Relaxed structures: TiNbCSi

In TiNbCSi, every Si atom was replaced by Al or Ge. Each began in the structure of TiNbCSi, and the atoms and the lattice relaxed within its symmetry.

TiNbCSi (R3m), unstable to distortion according to a learned potential, relaxed in MS2 (VASP):
{"group": "R3m", "cell": {"a": 3.064, "c": 19.906}, "sites": [["C", "3a", 0, 0, 0.2532], ["Nb", "3a", 0, 0, 0.5222], ["Si", "3a", 0, 0, 0.7483], ["Ti", "3a", 0, 0, 0.9762]]}

TiNbCAl (R3m), relaxed in MS2 (VASP):
{"group": "R3m", "cell": {"a": 3.059, "c": 21.036}, "sites": [["Al", "3a", 0, 0, 0.2504], ["C", "3a", 0, 0, 0.7474], ["Nb", "3a", 0, 0, 0.4752], ["Ti", "3a", 0, 0, 0.027]]}

TiNbCAl (R3m), relaxed in PBE (CP2K):
{"group": "R3m", "cell": {"a": 3.078, "c": 21.167}, "sites": [["Al", "3a", 0, 0, 0.2506], ["C", "3a", 0, 0, 0.7472], ["Nb", "3a", 0, 0, 0.475], ["Ti", "3a", 0, 0, 0.0272]]}

TiNbCGe (R3m), relaxed in MS2 (VASP):
{"group": "R3m", "cell": {"a": 3.094, "c": 20.014}, "sites": [["C", "3a", 0, 0, 0.2532], ["Ge", "3a", 0, 0, 0.7483], ["Nb", "3a", 0, 0, 0.5235], ["Ti", "3a", 0, 0, 0.975]]}

TiNbCGe (R3m), relaxed in PBE (CP2K):
{"group": "R3m", "cell": {"a": 3.123, "c": 20.236}, "sites": [["C", "3a", 0, 0, 0.7466], ["Ge", "3a", 0, 0, 0.2518], ["Nb", "3a", 0, 0, 0.4759], ["Ti", "3a", 0, 0, 0.0258]]}

TiNbCAl (R3m), held on the lattice of TiNbCSi, relaxed in PBEsol (VASP):
{"group": "R3m", "cell": {"a": 3.049, "c": 19.835}, "sites": [["Al", "3a", 0, 0, 0.2514], ["C", "3a", 0, 0, 0.7471], ["Nb", "3a", 0, 0, 0.4763], ["Ti", "3a", 0, 0, 0.0253]]}

TiNbCAl (R3m), held on the lattice of TiNbCSi, relaxed in MS2 (VASP):
{"group": "R3m", "cell": {"a": 3.064, "c": 19.906}, "sites": [["Al", "3a", 0, 0, 0.7488], ["C", "3a", 0, 0, 0.2529], ["Nb", "3a", 0, 0, 0.5234], ["Ti", "3a", 0, 0, 0.9749]]}

TiNbCAl (R3m), held on the lattice of TiNbCSi, relaxed in PBE (CP2K):
{"group": "R3m", "cell": {"a": 3.086, "c": 19.989}, "sites": [["Al", "3a", 0, 0, 0.2514], ["C", "3a", 0, 0, 0.7469], ["Nb", "3a", 0, 0, 0.4765], ["Ti", "3a", 0, 0, 0.0252]]}
